Crystal record: HfZr2Ag (P4/mmm)

The starting structure is a calculated one from the Alexandria database (agm001134085).

r2SCAN: meta-GGA DFT (our DFT code), gave the structure
HSE06: hybrid DFT (our DFT code), at the r2SCAN geometry
PBEsol: plane-wave DFT (our DFT code), relaxed for itself
SevenNet-0: machine-learned potential, relaxed for itself

Computing times, on virtual CPUs of a shared Intel Xeon server
Method | k-points | One run
r2SCAN (our DFT code) | 11×11×4 | 63 s on 1 CPU
r2SCAN (VASP) | 11×11×4 | not given
PBEsol (our DFT code) | 11×11×4 | 45 s on 1 CPU
SCAN+rVV10 (VASP) | 11×11×4 | not given
r2SCAN+D3(BJ)-ATM (our DFT code) | 11×11×4 | 32 s on 1 CPU
HSE06 (our DFT code) | 10×10×4 | 82 s on 4 CPUs
HSE12s (our DFT code) | 10×10×4 | 2.2 min on 4 CPUs
SevenNet-0 | n/a | under 1 s on 1 CPU
One run is the wall time to compute the 4-atom cell from scratch, at fixed geometry with those k-points, plus any analysis of its bands, orbitals and charges, which differs between methods.

The Fermi velocity is from interpolated bands, which at times puts it 10 to 20% too low. HSE06 tends to make a metal's bands too wide and its moments too large, so a GGA is often nearer to measurement. The density of states is a broadened average over interpolated bands, and can be 20% or more from the value at the Fermi level itself.

Property | Method and value
Formation energy (eV/atom) | r2SCAN gives −0.078, PBEsol gives −0.104, SevenNet-0 gives −0.077
Volume per atom (Å³) | r2SCAN gives 21.38, PBEsol gives 20.64, SevenNet-0 gives 21.92
Bulk modulus (GPa) | PBEsol gives 112, SevenNet-0 gives 104
Density of states at E_F (states/eV per atom) | r2SCAN gives 0.73, HSE06 gives 0.62, PBEsol gives 0.74
Shear modulus (GPa) | PBEsol gives 48, SevenNet-0 gives 15
Debye temperature from elasticity (K) | PBEsol gives 275, SevenNet-0 gives 157
Highest phonon at Γ (cm⁻¹) | PBEsol gives 181, SevenNet-0 gives 149
Mean Fermi velocity (10⁵ m/s) | r2SCAN gives 2.6, HSE06 gives 3.0, PBEsol gives 2.7

It has no band gap in r2SCAN, and the states at the Fermi level are mainly Zr d. It has none in HSE06 or HSE12s either. With 15×15×6 k-points in place of 11×11×4, r2SCAN gives a mean Fermi velocity of 3.0 × 10⁵ m/s.

At 0 K, PBEsol finds no imaginary vibration at the zone centre, though SevenNet-0 finds a vibration that is very soft or unstable.

The crystal is tetragonal, P4/mmm (No. 123), with a = 3.179 Å, c = 8.459 Å. Its sites are Zr 2h (1/2, 1/2, 0.258); Ag 1b (0, 0, 1/2); Hf 1a (0, 0, 0).